Relaxed structures: GeSiO4

In GeSiO4, one O atom in 24 (site 2 of 5) was replaced by N or Cl. All runs used one cell of 36 atoms, in which the atoms and the lattice relaxed.

N substituting for O (site 2 of 5) in GeSiO4 (C2), 1 in 24, spin-polarized, relaxed in PBEsol:
36
Lattice="-0.0335 0.0179 -8.4265 4.5017 -7.6131 0.0346 -4.4161 -7.5626 -0.0028" pbc="T T T"
O 0.015 -1.561 -8.421
O 0.076 -11.674 -8.322
Ge 3.035 -9.953 -7.853
Ge -1.423 -7.407 -7.891
Ge -1.42 -12.462 -7.843
O 1.805 -8.708 -7.798
O -2.659 -6.166 -7.825
O 1.765 -3.654 -7.802
O -1.319 -8.121 -6.307
O 3.047 -5.639 -6.265
O -1.385 -3.071 -6.309
Si -1.435 -7.753 -4.723
Si 2.967 -5.196 -4.701
Si -1.477 -2.65 -4.74
O 2.002 -9.024 -4.529
N -2.657 -6.597 -4.495
O 1.878 -4.008 -4.535
O -0.014 -12.221 -4.168
O 0.03 -7.301 -4.18
O -0.02 -2.215 -4.178
O -1.893 -9.076 -3.902
O 2.521 -6.498 -3.851
O -1.992 -3.954 -3.931
Si 1.439 -12.761 -3.663
Si 1.504 -7.744 -3.674
Si 1.443 -2.704 -3.685
O 1.467 -8.188 -2.108
O -3.132 -5.565 -2.124
O 1.405 -3.127 -2.114
O -1.673 -8.715 -0.619
O 2.783 -6.197 -0.589
O -1.71 -3.649 -0.619
Ge 1.551 -12.496 -0.496
Ge -2.909 -9.955 -0.543
Ge 1.554 -7.445 -0.536
O 0.084 -6.638 -0.007

Cl substituting for O (site 2 of 5) in GeSiO4 (C2), 1 in 24, relaxed in PBEsol:
36
Lattice="-0.0171 -0.0184 -8.5322 4.5656 -7.7524 -0.0066 -4.4327 -7.6751 -0.0274" pbc="T T T"
O 0.102 -1.758 -8.477
O 0.209 -12.03 -8.396
Ge -1.319 -7.771 -8.118
O -2.654 -6.609 -8.077
Ge -1.324 -12.802 -7.974
O 1.857 -9.096 -8.046
O 1.777 -3.98 -8.026
Ge -1.41 -2.532 -7.977
O -1.195 -8.465 -6.446
O 3.14 -5.688 -6.266
O -1.429 -3.093 -6.297
Cl -2.726 -6.402 -5.101
Si -1.274 -8.061 -4.907
Si 3.044 -10.251 -4.808
Si 2.902 -5.146 -4.767
O 2.122 -8.92 -4.721
O 1.844 -3.921 -4.703
O -0.123 -12.254 -4.15
O 0.024 -7.415 -4.232
O -0.056 -2.141 -4.211
O -1.982 -9.125 -3.95
O 2.391 -11.425 -3.861
O 2.414 -6.391 -3.854
Si 1.559 -7.757 -3.737
Si 1.391 -2.693 -3.742
Si 1.345 -12.602 -3.605
O 1.577 -8.305 -2.221
O -3.107 -5.587 -2.196
O 1.376 -3.205 -2.214
O -1.545 -9.124 -0.667
Ge -2.892 -10.265 -0.593
Ge 1.671 -7.685 -0.566
O 2.977 -6.502 -0.487
Ge -2.901 -5.102 -0.465
O -1.576 -3.931 -0.48
O 0.17 -6.899 -0.059
